Relaxed structures from a DFT study of Ca on Ge's site in GeSi (F-43m)

They can include metastable forms and reference structures, such as a clean host or a free molecule. Learned potentials proposed many of the starting structures, and made any amorphous part.

A periodic cell (CaGe26Si27, charge -2), relaxed in r2SCAN:
54
Lattice="-8.3202 0 8.3202 0 8.3202 8.3202 -8.3202 8.3202 0" pbc="T T T"
Ge -5.52 2.808 2.732
Ge -2.768 0.065 2.756
Ge -8.254 5.501 2.773
Si -4.13 4.222 4.111
Si -6.907 6.992 4.091
Si -9.664 9.769 4.112
Ge -2.757 2.806 5.503
Ge -5.527 5.594 5.508
Ge -8.312 8.338 5.505
Si -6.902 4.183 6.883
Si -9.698 6.952 6.904
Si -4.106 6.988 6.889
Si -12.486 9.743 6.883
Si -6.901 9.729 6.89
Si -9.649 12.51 6.865
Ge -2.794 5.488 8.242
Ge -5.576 2.746 8.302
Ge -8.297 5.556 8.287
Ge -11.095 8.347 8.275
Ge -5.516 8.335 8.297
Ge -8.3 11.104 8.286
Ca -8.925 15.914 8.89
Si -15.412 9.649 9.485
Si -4.123 9.768 9.646
Si -6.882 12.519 9.629
Si -9.7 4.186 9.687
Si -6.91 6.949 9.687
Si -12.507 6.983 9.67
Si -9.689 9.71 9.677
Si -12.493 12.445 9.677
Si -10.588 14.347 10.578
Ge -8.254 2.783 11.019
Ge -11.07 5.623 11.046
Ge -13.912 8.437 10.992
Ge -8.289 8.341 11.08
Ge -11.094 11.057 11.078
Ge -13.856 13.857 11.075
Si -15.266 12.495 12.444
Si -12.46 15.274 12.447
Si -9.689 6.977 12.486
Si -12.475 9.672 12.463
Si -6.9 9.749 12.463
Si -9.701 12.464 12.466
Ge -5.545 8.313 13.844
Ge -13.833 11.123 13.822
Ge -16.562 13.919 13.843
Ge -11.002 8.435 13.896
Ge -8.322 11.082 13.862
Ge -11.087 13.865 13.851
Si -12.458 12.502 15.255
Si -15.311 15.409 15.278
Si -9.496 9.66 15.377
Ge -13.867 13.932 16.537
Ge -11.027 11.105 16.555

A periodic cell (CaGe26Si27), relaxed in r2SCAN:
54
Lattice="-8.3202 0 8.3202 0 8.3202 8.3202 -8.3202 8.3202 0" pbc="T T T"
Ge -2.739 0.352 2.714
Ge -5.576 2.907 2.742
Ge -8.372 5.519 2.916
Si -4.156 4.267 4.136
Si -6.937 7.009 4.145
Si -9.642 9.868 4.195
Ge -5.305 0.044 5.296
Ge -5.566 5.597 5.544
Ge -8.338 8.361 5.541
Ge -2.761 2.911 5.556
Ge -11.04 5.483 5.574
Si -6.92 4.152 6.908
Si -9.699 6.949 6.925
Si -4.163 7.006 6.915
Si -12.433 9.741 6.876
Si -6.944 9.759 6.923
Si -9.676 12.6 6.97
Ge -5.659 2.628 8.272
Ge -11.019 2.785 8.252
Ge -8.31 5.542 8.294
Ge -13.843 5.616 8.273
Ge -11.086 8.345 8.296
Ge -5.564 8.358 8.312
Ge -8.335 11.136 8.319
Ge -2.941 5.508 8.357
Ca -8.572 15.483 8.52
Si -15.496 9.535 9.504
Si -4.22 9.863 9.62
Si -9.718 4.198 9.7
Si -6.937 6.946 9.683
Si -12.504 7.014 9.706
Si -9.712 9.735 9.7
Si -12.598 12.316 9.657
Si -6.987 12.599 9.662
Si -10.486 14.791 10.47
Ge -8.269 2.787 10.999
Ge -5.582 5.482 11.023
Ge -13.944 8.434 11.025
Ge -11.083 5.63 11.065
Ge -8.306 8.344 11.072
Ge -11.119 11.072 11.111
Si -12.229 15.065 12.215
Si -6.888 9.738 12.424
Si -9.721 7.013 12.486
Si -12.491 9.671 12.482
Si -15.266 12.472 12.457
Si -9.666 12.328 12.581
Ge -8.285 5.617 13.824
Ge -13.862 11.107 13.841
Ge -11.036 8.432 13.931
Ge -8.284 10.96 13.959
Si -14.941 15.301 14.928
Si -12.481 12.471 15.252
Si -9.516 9.552 15.475

A periodic cell (CaGe26Si27, charge -1, atomic moments summing to 0.5 μB), relaxed in r2SCAN:
54
Lattice="-8.3202 0 8.3202 0 8.3202 8.3202 -8.3202 8.3202 0" pbc="T T T"
Ge -2.701 0.228 2.691
Ge -5.544 2.855 2.744
Ge -8.326 5.486 2.874
Si -4.147 4.25 4.128
Si -6.929 6.998 4.125
Si -9.645 9.832 4.15
Ge -2.764 2.856 5.526
Ge -5.557 5.591 5.535
Ge -8.329 8.356 5.523
Ge -11.061 5.516 5.552
Si -6.919 4.16 6.906
Si -9.703 6.957 6.916
Si -4.143 6.997 6.904
Si -12.469 9.739 6.873
Si -6.927 9.748 6.911
Si -9.673 12.554 6.918
Ge -11.031 2.798 8.245
Ge -5.635 2.667 8.291
Ge -2.886 5.485 8.301
Ge -13.857 5.611 8.263
Ge -8.306 5.558 8.291
Ge -11.096 8.354 8.287
Ge -5.539 8.354 8.309
Ge -8.324 11.124 8.304
Ca -8.682 15.624 8.668
Si -15.477 9.589 9.516
Si -4.166 9.824 9.632
Si -9.713 4.203 9.694
Si -12.512 7.01 9.693
Si -6.927 6.955 9.688
Si -9.707 9.732 9.694
Si -12.571 12.368 9.659
Si -6.943 12.555 9.659
Si -10.537 14.583 10.515
Ge -8.262 2.806 11.015
Ge -5.557 5.517 11.046
Ge -13.937 8.44 11.018
Ge -11.084 5.634 11.057
Ge -8.301 8.35 11.08
Ge -11.113 11.081 11.101
Si -12.276 15.161 12.266
Si -15.266 12.5 12.45
Si -9.718 7.008 12.486
Si -12.49 9.685 12.477
Si -6.887 9.737 12.452
Si -9.674 12.367 12.562
Ge -5.369 8.324 13.676
Ge -8.285 5.61 13.827
Ge -13.858 11.126 13.837
Ge -11.031 8.441 13.919
Ge -8.301 10.989 13.938
Si -15.072 15.338 15.04
Si -12.474 12.496 15.251
Si -9.522 9.589 15.458

A periodic cell (CaGe26Si27), relaxed in r2SCAN:
54
Lattice="-8.3202 0 8.3202 0 8.3202 8.3202 -8.3202 8.3202 0" pbc="T T T"
Ge -2.732 0.357 2.731
Ge -5.571 2.91 2.756
Ge -8.379 5.514 2.933
Si -4.155 4.281 4.143
Si -6.939 7.015 4.15
Si -9.637 9.884 4.204
Ge -5.303 0.053 5.307
Ge -8.339 8.368 5.545
Ge -2.762 2.92 5.564
Ge -11.044 5.481 5.587
Ge -5.566 5.609 5.553
Ge -8.283 2.638 5.663
Si -6.917 4.165 6.917
Si -9.704 6.957 6.928
Si -4.16 7.017 6.922
Si -12.436 9.755 6.888
Si -6.946 9.762 6.934
Si -9.675 12.606 6.976
Ge -5.652 2.652 8.287
Ge -11.011 2.784 8.265
Ge -13.849 5.616 8.281
Ge -8.313 5.554 8.301
Ge -11.09 8.352 8.303
Ge -5.561 8.365 8.324
Ge -8.338 11.139 8.328
Ge -2.934 5.521 8.358
Ca -8.533 15.477 8.571
Si -15.491 9.574 9.528
Si -4.214 9.865 9.635
Si -9.723 4.214 9.708
Si -12.516 7.026 9.71
Si -6.939 6.956 9.693
Si -9.716 9.739 9.711
Si -12.589 12.336 9.668
Si -6.989 12.597 9.676
Si -10.49 14.793 10.479
Ge -8.269 2.817 11.014
Ge -5.581 5.497 11.034
Ge -13.947 8.448 11.036
Ge -11.089 5.649 11.068
Ge -8.307 8.353 11.084
Ge -11.121 11.079 11.121
Si -12.227 15.073 12.231
Si -6.889 9.747 12.438
Si -9.726 7.025 12.495
Si -12.489 9.679 12.497
Si -15.266 12.49 12.471
Si -9.666 12.324 12.6
Ge -8.291 5.628 13.832
Ge -11.029 8.447 13.948
Ge -13.867 11.114 13.851
Si -14.947 15.306 14.932
Si -12.482 12.469 15.266
Si -9.493 9.539 15.512

A periodic cell (CaGe63Si64, charge -1, atomic moments summing to 0.5 μB), relaxed in r2SCAN:
128
Lattice="-11.0936 0 11.0936 0 11.0936 11.0936 -11.0936 11.0936 0" pbc="T T T"
Ge -2.745 0.113 2.75
Ge -8.314 5.548 2.774
Ge -11.05 8.268 2.833
Si -4.15 4.159 4.152
Si -6.923 6.939 4.158
Si -9.678 9.737 4.153
Si -12.43 12.527 4.155
Ge -5.541 5.538 5.543
Ge -8.321 8.315 5.544
Ge -11.092 11.091 5.545
Ge -13.858 13.864 5.544
Ge -13.852 8.312 5.553
Si -6.93 4.158 6.931
Si -9.705 6.919 6.926
Si -4.156 6.939 6.924
Si -12.473 9.702 6.939
Si -6.924 9.701 6.924
Si -15.253 12.466 6.916
Si -9.696 12.481 6.925
Si -12.478 15.257 6.931
Ge -8.265 0.044 8.266
Ge -8.322 5.536 8.321
Ge -2.772 5.548 8.316
Ge -11.084 8.307 8.318
Ge -5.544 8.314 8.321
Ge -13.861 11.091 8.315
Ge -8.31 11.089 8.313
Ge -16.624 13.861 8.306
Ge -11.092 13.86 8.312
Ge -8.317 16.638 8.32
Si -9.704 4.136 9.705
Si -12.472 6.921 9.703
Si -6.927 6.918 9.705
Si -15.246 9.705 9.704
Si -9.697 9.701 9.699
Si -4.152 9.735 9.676
Si -18.014 12.5 9.714
Si -12.475 12.477 9.704
Si -6.924 12.481 9.7
Si -15.251 15.249 9.702
Si -9.702 15.247 9.702
Si -12.456 18.027 9.689
Ge -2.83 8.267 11.048
Ge -16.625 5.536 11.092
Ge -11.088 5.527 11.09
Ge -19.385 8.322 11.083
Ge -13.857 8.311 11.087
Ge -8.315 8.307 11.086
Ge -16.635 11.089 11.09
Ge -11.088 11.083 11.089
Ge -5.543 11.088 11.092
Ge -19.459 13.812 11.116
Ge -13.864 13.861 11.09
Ge -8.312 13.861 11.092
Ge -16.669 16.588 11.095
Ge -11.09 16.633 11.091
Ca -11.524 21.342 11.526
Si -20.896 12.377 12.379
Si -4.155 12.523 12.433
Si -12.471 4.133 12.474
Si -15.245 6.931 12.478
Si -9.701 6.921 12.473
Si -18.031 9.731 12.493
Si -12.478 9.704 12.479
Si -6.936 9.702 12.475
Si -15.255 12.483 12.482
Si -9.703 12.476 12.475
Si -18.058 15.212 12.466
Si -12.479 15.247 12.48
Si -6.929 15.258 12.478
Si -15.286 17.982 12.463
Si -9.69 18.027 12.459
Si -13.326 20.003 13.325
Ge -19.428 11.161 13.842
Ge -22.119 13.855 13.83
Ge -13.852 5.534 13.853
Ge -16.636 8.323 13.857
Ge -11.086 8.31 13.858
Ge -5.545 8.312 13.853
Ge -13.866 11.091 13.866
Ge -8.315 11.09 13.864
Ge -16.643 13.867 13.87
Ge -11.087 13.861 13.864
Ge -5.543 13.864 13.859
Ge -19.402 16.632 13.861
Ge -13.863 16.633 13.865
Si -12.476 6.93 15.247
Si -9.703 9.703 15.248
Si -20.791 15.256 15.242
Si -18.025 18.031 15.245
Si -15.182 20.79 15.186
Si -15.252 9.706 15.253
Si -18.016 12.469 15.253
Si -12.479 12.482 15.253
Si -6.915 12.466 15.253
Si -9.7 15.25 15.253
Si -15.247 15.253 15.251
Si -12.463 17.983 15.29
Ge -13.855 8.323 16.637
Ge -16.636 11.097 16.637
Ge -11.088 11.088 16.635
Ge -19.403 13.867 16.629
Ge -13.866 13.865 16.645
Ge -8.305 13.86 16.626
Ge -22.183 16.629 16.628
Ge -16.638 16.643 16.638
Ge -19.411 19.408 16.639
Ge -16.609 22.145 16.61
Ge -11.094 16.589 16.67
Si -12.492 9.731 18.032
Si -15.252 12.47 18.018
Si -9.714 12.499 18.015
Si -18.023 15.251 18.025
Si -20.796 18.009 18.009
Si -15.246 18.028 18.028
Si -18 20.8 18.002
Si -12.465 15.213 18.059
Ge -11.08 8.323 19.385
Ge -13.84 11.162 19.428
Ge -16.628 13.867 19.407
Ge -13.861 16.63 19.407
Ge -16.638 19.408 19.414
Ge -11.115 13.815 19.459
Si -20.647 20.75 20.649
Si -15.241 15.252 20.797
Si -18.007 18.009 20.8
Si -12.375 12.378 20.897
Ge -13.827 13.852 22.124

A periodic cell (CaGe63Si64, charge -2), relaxed in r2SCAN:
128
Lattice="-11.0936 0 11.0936 0 11.0936 11.0936 -11.0936 11.0936 0" pbc="T T T"
Ge -2.797 0.065 2.795
Ge -5.54 2.771 2.771
Ge -11.036 8.287 2.809
Si -9.675 9.743 4.144
Si -12.448 12.52 4.141
Si -4.158 4.169 4.156
Si -6.936 6.943 4.152
Ge -8.322 2.775 5.546
Ge -2.774 2.772 5.54
Ge -5.548 5.557 5.544
Ge -8.327 8.328 5.543
Ge -11.101 11.095 5.534
Ge -5.551 11.095 5.548
Ge -13.864 8.323 5.55
Si -6.933 4.166 6.93
Si -9.709 6.927 6.926
Si -4.156 6.942 6.932
Si -12.48 9.709 6.937
Si -6.935 9.704 6.934
Si -15.267 12.482 6.924
Si -9.709 12.482 6.924
Si -12.485 15.257 6.927
Ge -5.55 2.774 8.321
Ge -8.322 5.552 8.319
Ge -2.77 5.551 8.322
Ge -11.093 8.317 8.317
Ge -5.543 8.328 8.325
Ge -13.876 11.098 8.314
Ge -8.321 11.097 8.319
Ge -11.096 13.869 8.318
Si -9.703 4.153 9.7
Si -12.481 6.928 9.706
Si -6.929 6.927 9.705
Si -15.264 9.711 9.704
Si -9.706 9.704 9.704
Si -4.145 9.742 9.673
Si -18.046 12.488 9.703
Si -12.486 12.481 9.704
Si -6.926 12.482 9.706
Si -15.266 15.261 9.705
Si -9.704 15.26 9.703
Si -12.448 18.042 9.672
Ge -2.815 8.283 11.038
Ge -11.094 5.539 11.093
Ge -13.871 8.322 11.088
Ge -8.317 8.317 11.091
Ge -16.659 11.097 11.09
Ge -11.094 11.094 11.092
Ge -5.537 11.094 11.096
Ge -19.457 13.836 11.111
Ge -13.874 13.871 11.088
Ge -8.319 13.869 11.094
Ge -16.672 16.615 11.106
Ge -11.097 16.647 11.094
Ca -11.686 21.54 11.674
Si -20.888 12.408 12.38
Si -4.143 12.519 12.443
Si -9.674 18.041 12.445
Si -12.482 4.145 12.479
Si -15.259 6.938 12.482
Si -9.707 6.929 12.478
Si -18.059 9.712 12.472
Si -12.483 9.706 12.481
Si -6.938 9.71 12.478
Si -15.262 12.48 12.476
Si -9.705 12.481 12.484
Si -18.059 15.223 12.463
Si -12.481 15.247 12.479
Si -6.928 15.255 12.484
Si -15.27 18.009 12.469
Si -13.355 19.928 13.356
Ge -19.425 11.165 13.831
Ge -22.123 13.87 13.832
Ge -13.86 5.551 13.858
Ge -16.653 8.337 13.853
Ge -11.09 8.321 13.869
Ge -5.553 8.323 13.862
Ge -13.87 11.098 13.867
Ge -8.317 11.097 13.874
Ge -16.653 13.867 13.866
Ge -11.09 13.87 13.872
Ge -19.412 16.632 13.866
Ge -13.867 16.632 13.865
Ge -8.324 16.644 13.86
Si -15.251 15.241 15.248
Si -18.03 18.027 15.248
Si -12.484 6.938 15.258
Si -15.259 9.707 15.253
Si -9.707 9.71 15.262
Si -18.023 12.469 15.256
Si -12.478 12.48 15.26
Si -6.926 12.483 15.263
Si -20.813 15.262 15.253
Si -9.707 15.262 15.262
Si -12.472 18.015 15.262
Si -15.253 20.809 15.251
Ge -11.09 5.548 16.637
Ge -13.858 8.338 16.648
Ge -19.413 13.873 16.629
Ge -16.636 16.639 16.636
Ge -19.412 19.41 16.646
Ge -11.093 11.097 16.655
Ge -13.868 13.867 16.651
Ge -11.11 16.617 16.665
Ge -16.654 22.172 16.651
Si -15.258 12.469 18.021
Si -9.705 12.489 18.041
Si -18.027 15.249 18.026
Si -20.812 18.023 18.019
Si -15.249 18.029 18.029
Si -18.041 20.812 18.037
Si -12.475 9.712 18.054
Si -12.466 15.225 18.054
Ge -13.832 11.164 19.422
Ge -11.113 13.838 19.449
Ge -16.63 13.872 19.411
Ge -19.408 16.649 19.406
Ge -13.868 16.632 19.41
Ge -22.115 19.447 19.418
Ge -16.648 19.411 19.408
Ge -19.425 22.174 19.421
Si -15.256 15.264 20.811
Si -18.02 18.023 20.809
Si -20.844 20.902 20.842
Si -12.381 12.412 20.882
Ge -13.834 13.87 22.119
Ge -19.421 19.445 22.112
Ge -16.64 16.642 22.183

A periodic cell (CaGe63Si64), relaxed in r2SCAN:
128
Lattice="-11.0936 0 11.0936 0 11.0936 11.0936 -11.0936 11.0936 0" pbc="T T T"
Ge -5.535 5.54 0.003
Ge -2.762 0.098 2.765
Ge -5.539 2.774 2.772
Ge -8.311 5.548 2.77
Ge -11.052 8.252 2.834
Si -4.149 4.162 4.154
Si -6.925 6.938 4.155
Si -9.691 9.721 4.156
Si -12.44 12.514 4.162
Ge -8.301 2.772 5.531
Ge -5.538 5.547 5.541
Ge 0.001 5.54 5.54
Ge -8.315 8.318 5.543
Ge -11.091 11.089 5.546
Ge -5.543 11.085 5.548
Ge -13.86 13.867 5.544
Ge -13.849 8.313 5.552
Si -6.921 4.159 6.926
Si -9.7 6.925 6.928
Si -4.149 6.937 6.929
Si -12.472 9.702 6.939
Si -6.929 9.699 6.935
Si -15.248 12.469 6.917
Si -9.699 12.476 6.928
Si -12.473 15.251 6.932
Ge -8.269 0.016 8.275
Ge -11.078 2.744 8.346
Ge -13.852 5.543 8.316
Ge -8.306 5.55 8.311
Ge -16.633 8.314 8.318
Ge -11.081 8.315 8.316
Ge -5.536 8.317 8.319
Ge -13.861 11.093 8.314
Ge -8.313 11.091 8.319
Ge -16.619 13.867 8.305
Ge -11.087 13.861 8.316
Ge -13.857 16.643 8.316
Si -9.69 4.166 9.695
Si -12.469 6.933 9.704
Si -6.922 6.925 9.704
Si -15.245 9.704 9.702
Si -9.698 9.702 9.703
Si -4.151 9.721 9.696
Si -18.007 12.488 9.694
Si -12.473 12.476 9.703
Si -6.924 12.478 9.703
Si -9.698 15.246 9.703
Si -15.245 15.251 9.699
Si -12.446 18.024 9.689
Ge -8.338 2.747 11.082
Ge -13.84 2.784 11.063
Ge -11.084 5.541 11.088
Ge -13.86 8.317 11.089
Ge -8.311 8.315 11.086
Ge -2.827 8.253 11.056
Ge -16.636 11.09 11.085
Ge -11.086 11.088 11.09
Ge -5.542 11.089 11.095
Ge -13.863 13.862 11.087
Ge -8.311 13.862 11.093
Ge -16.667 16.594 11.087
Ge -11.087 16.627 11.092
Ca -11.567 21.389 11.579
Si -20.868 12.474 12.394
Si -4.159 12.514 12.444
Si -12.477 4.169 12.482
Si -15.25 6.938 12.479
Si -9.699 6.933 12.473
Si -18.032 9.712 12.472
Si -12.473 9.703 12.478
Si -6.933 9.702 12.476
Si -15.247 12.473 12.474
Si -9.698 12.475 12.478
Si -18.046 15.224 12.472
Si -12.474 15.238 12.479
Si -6.927 15.251 12.479
Si -15.284 17.976 12.473
Si -9.684 18.024 12.451
Si -13.328 19.989 13.332
Ge -19.447 11.121 13.819
Ge -22.151 13.879 13.846
Ge -13.861 5.555 13.865
Ge -16.64 8.327 13.86
Ge -11.084 8.317 13.864
Ge -5.546 8.313 13.854
Ge -13.859 11.091 13.865
Ge -8.309 11.092 13.866
Ge -16.642 13.854 13.861
Ge -11.082 13.86 13.867
Ge -19.405 16.637 13.859
Ge -13.862 16.618 13.868
Si -9.697 9.705 15.249
Si -18.03 12.476 15.245
Si -20.787 15.266 15.249
Si -18.018 18.024 15.248
Si -15.2 20.789 15.206
Si -12.473 6.938 15.254
Si -15.247 9.706 15.251
Si -12.468 12.472 15.253
Si -6.912 12.469 15.254
Si -15.247 15.234 15.254
Si -9.695 15.25 15.25
Si -12.467 17.974 15.291
Ge -13.856 8.327 16.643
Ge -11.079 11.089 16.643
Ge -19.412 13.865 16.632
Ge -13.854 13.853 16.648
Ge -16.63 16.633 16.635
Ge -19.407 19.406 16.638
Ge -16.617 22.16 16.622
Ge -11.082 16.592 16.674
Si -12.468 9.711 18.037
Si -15.239 12.476 18.035
Si -9.689 12.487 18.014
Si -18.016 15.247 18.021
Si -20.789 18.007 18.012
Si -15.242 18.024 18.024
Si -17.999 20.79 18.003
Si -12.466 15.222 18.053
Ge -16.626 13.865 19.416
Ge -19.406 16.633 19.41
Ge -22.144 19.42 19.401
Ge -13.814 11.12 19.452
Si -20.705 20.812 20.709
Si -15.243 15.265 20.792
Si -18.006 18.007 20.792
Si -12.388 12.47 20.877
Ge -19.396 19.42 22.148

A periodic cell (CaGe63Si64, charge -1, atomic moments summing to 0.5 μB), relaxed in r2SCAN:
128
Lattice="-11.0936 0 11.0936 0 11.0936 11.0936 -11.0936 11.0936 0" pbc="T T T"
Ge -2.758 0.099 2.759
Ge -8.312 5.55 2.772
Ge -11.046 8.275 2.836
Si -4.148 4.155 4.15
Si -6.924 6.937 4.159
Si -9.667 9.727 4.159
Si -12.435 12.516 4.151
Ge -5.537 5.541 5.539
Ge -13.851 8.319 5.546
Ge -11.088 11.088 5.54
Ge -5.547 11.089 5.548
Ge -13.857 13.862 5.542
Ge -8.321 8.311 5.55
Si -6.926 4.155 6.927
Si -9.703 6.91 6.934
Si -4.157 6.937 6.925
Si -12.47 9.7 6.935
Si -6.93 9.694 6.931
Si -15.251 12.468 6.917
Si -9.699 12.477 6.925
Si -12.478 15.252 6.93
Ge -8.259 0.043 8.26
Ge -8.323 5.529 8.324
Ge -2.772 5.55 8.313
Ge -16.633 8.319 8.314
Ge -11.082 8.313 8.317
Ge -5.549 8.312 8.322
Ge -13.861 11.093 8.312
Ge -8.313 11.091 8.315
Ge -16.623 13.864 8.308
Ge -11.09 13.863 8.314
Si -9.706 4.127 9.707
Si -12.47 6.923 9.701
Si -6.933 6.911 9.704
Si -15.246 9.705 9.702
Si -9.698 9.701 9.7
Si -4.157 9.728 9.669
Si -18.014 12.497 9.712
Si -12.476 12.476 9.703
Si -6.923 12.477 9.701
Si -9.701 15.249 9.702
Si -15.253 15.252 9.701
Si -12.464 18.024 9.695
Ge -2.834 8.277 11.048
Ge -16.63 5.54 11.09
Ge -11.087 5.533 11.088
Ge -19.386 8.33 11.089
Ge -13.86 8.313 11.086
Ge -8.314 8.313 11.085
Ge -16.636 11.091 11.088
Ge -11.09 11.088 11.09
Ge -5.539 11.089 11.09
Ge -19.456 13.815 11.119
Ge -13.866 13.865 11.087
Ge -8.313 13.864 11.091
Ge -16.673 16.596 11.095
Ge -11.092 16.633 11.093
Ca -11.55 21.401 11.554
Si -20.865 12.37 12.407
Si -4.149 12.516 12.436
Si -12.465 4.127 12.467
Si -15.244 6.925 12.478
Si -9.699 6.923 12.472
Si -18.024 9.727 12.499
Si -12.477 9.7 12.479
Si -6.934 9.701 12.473
Si -15.251 12.477 12.478
Si -9.702 12.476 12.477
Si -18.053 15.209 12.464
Si -12.48 15.243 12.481
Si -6.929 15.252 12.479
Si -15.283 17.989 12.463
Si -9.694 18.024 12.465
Si -13.329 19.988 13.331
Ge -13.848 5.53 13.849
Ge -22.119 13.852 13.831
Ge -16.632 8.321 13.859
Ge -11.085 8.313 13.861
Ge -5.545 8.321 13.854
Ge -13.863 11.093 13.866
Ge -8.311 11.094 13.862
Ge -19.408 11.151 13.862
Ge -16.642 13.863 13.867
Ge -11.086 13.865 13.867
Ge -5.54 13.863 13.859
Ge -19.402 16.631 13.859
Ge -13.861 16.64 13.862
Si -12.477 6.925 15.245
Si -9.701 9.705 15.247
Si -15.243 15.246 15.245
Si -20.794 15.254 15.244
Si -18.02 18.024 15.242
Si -15.198 20.796 15.2
Si -15.252 9.705 15.253
Si -18.009 12.472 15.264
Si -12.476 12.478 15.254
Si -6.915 12.468 15.252
Si -9.699 15.252 15.253
Si -12.461 17.987 15.285
Ge -11.089 5.54 16.631
Ge -13.857 8.321 16.633
Ge -11.087 11.091 16.637
Ge -19.406 13.87 16.633
Ge -13.866 13.863 16.644
Ge -8.306 13.864 16.623
Ge -16.631 16.639 16.633
Ge -19.407 19.412 16.635
Ge -16.614 22.163 16.616
Ge -11.093 16.594 16.674
Si -12.496 9.726 18.025
Si -15.263 12.472 18.01
Si -9.71 12.497 18.015
Si -18.022 15.252 18.024
Si -20.795 18.017 18.011
Si -15.24 18.024 18.021
Si -17.999 20.795 18
Si -12.463 15.209 18.056
Ge -11.087 8.329 19.387
Ge -13.859 11.15 19.408
Ge -16.631 13.869 19.408
Ge -19.411 16.644 19.412
Ge -13.858 16.631 19.405
Ge -11.117 13.814 19.458
Si -20.652 20.757 20.652
Si -15.243 15.254 20.796
Si -18.01 18.017 20.796
Si -12.404 12.368 20.865
Ge -13.828 13.851 22.12

A periodic cell (CaGe63Si64), relaxed in r2SCAN:
128
Lattice="-11.0936 0 11.0936 0 11.0936 11.0936 -11.0936 11.0936 0" pbc="T T T"
Ge -5.532 5.537 0.004
Ge -2.741 0.246 2.744
Ge -5.562 2.801 2.771
Ge -8.329 5.586 2.777
Ge -11.107 8.269 2.898
Si -4.153 4.17 4.158
Si -6.926 6.952 4.167
Si -9.684 9.74 4.169
Si -12.411 12.564 4.196
Ge -8.285 2.764 5.524
Ge -5.543 5.548 5.549
Ge -2.764 2.801 5.566
Ge -13.834 8.283 5.576
Ge -8.328 8.313 5.558
Ge -11.092 11.091 5.56
Ge -5.55 11.088 5.556
Si -6.924 4.157 6.931
Si -9.704 6.91 6.943
Si -4.162 6.951 6.932
Si -12.471 9.701 6.948
Si -6.937 9.704 6.942
Si -15.236 12.456 6.904
Si -9.706 12.488 6.939
Si -12.474 15.281 6.955
Ge -8.193 0.104 8.201
Ge -8.322 5.521 8.33
Ge -2.768 5.588 8.336
Ge -16.637 8.316 8.333
Ge -11.085 8.305 8.326
Ge -5.553 8.313 8.334
Ge -13.86 11.089 8.321
Ge -8.318 11.098 8.325
Ge -16.608 13.86 8.293
Ge -11.099 13.867 8.328
Ge -8.32 16.638 8.326
Si -9.706 4.121 9.713
Si -12.472 6.92 9.711
Si -6.935 6.91 9.711
Si -15.243 9.705 9.711
Si -9.7 9.702 9.706
Si -4.163 9.738 9.691
Si -17.993 12.515 9.72
Si -12.477 12.475 9.713
Si -6.931 12.488 9.711
Si -15.239 15.247 9.692
Si -9.703 15.249 9.711
Si -12.453 18.062 9.739
Ge -11.088 5.524 11.094
Ge -19.379 8.338 11.089
Ge -13.86 8.311 11.094
Ge -8.319 8.306 11.091
Ge -2.891 8.267 11.116
Ge -16.633 11.09 11.093
Ge -11.09 11.082 11.095
Ge -5.554 11.09 11.099
Ge -19.482 13.784 11.127
Ge -13.865 13.861 11.096
Ge -8.321 13.865 11.105
Ge -16.698 16.544 11.079
Ge -11.096 16.63 11.103
Ca -11.363 21.141 11.362
Si -20.948 12.321 12.36
Si -4.193 12.565 12.416
Si -12.474 4.138 12.482
Si -15.248 6.934 12.486
Si -9.705 6.92 12.477
Si -18.028 9.74 12.506
Si -12.479 9.701 12.485
Si -6.941 9.7 12.477
Si -15.255 12.48 12.486
Si -9.708 12.473 12.483
Si -18.076 15.183 12.479
Si -12.486 15.247 12.492
Si -6.95 15.281 12.48
Si -15.337 17.918 12.467
Si -9.732 18.06 12.462
Si -13.258 20.23 13.267
Ge -5.566 8.282 13.84
Ge -19.442 11.163 13.843
Ge -22.114 13.852 13.82
Ge -13.854 5.542 13.862
Ge -16.635 8.329 13.865
Ge -11.087 8.311 13.864
Ge -13.863 11.093 13.868
Ge -8.315 11.089 13.866
Ge -16.652 13.85 13.881
Ge -11.089 13.861 13.871
Ge -19.408 16.63 13.862
Ge -13.875 16.625 13.884
Si -15.095 20.712 15.103
Si -9.703 9.703 15.249
Si -6.898 12.453 15.243
Si -20.789 15.249 15.244
Si -9.686 15.244 15.247
Si -12.478 6.936 15.254
Si -15.252 9.713 15.258
Si -18.025 12.458 15.267
Si -12.48 12.48 15.26
Si -15.255 15.233 15.263
Si -12.459 17.922 15.344
Si -18.035 18.02 15.258
Ge -11.091 5.536 16.629
Ge -13.859 8.328 16.642
Ge -11.085 11.088 16.637
Ge -19.408 13.864 16.64
Ge -16.638 16.638 16.644
Ge -19.418 19.41 16.646
Ge -16.556 22.132 16.565
Ge -13.874 13.848 16.66
Ge -11.071 16.547 16.703
Si -12.5 9.741 18.033
Si -15.26 12.455 18.035
Si -9.713 12.512 17.999
Si -18.023 15.249 18.029
Si -20.799 18.002 18.017
Si -15.253 18.018 18.042
Si -17.956 20.781 17.965
Si -12.471 15.184 18.079
Ge -11.081 8.34 19.384
Ge -16.633 13.865 19.414
Ge -13.855 16.626 19.414
Ge -13.835 11.161 19.452
Ge -11.119 13.788 19.484
Si -20.502 20.721 20.511
Si -15.239 15.249 20.799
Si -18.011 18.003 20.804
Si -12.35 12.327 20.952
Ge -13.811 13.852 22.122
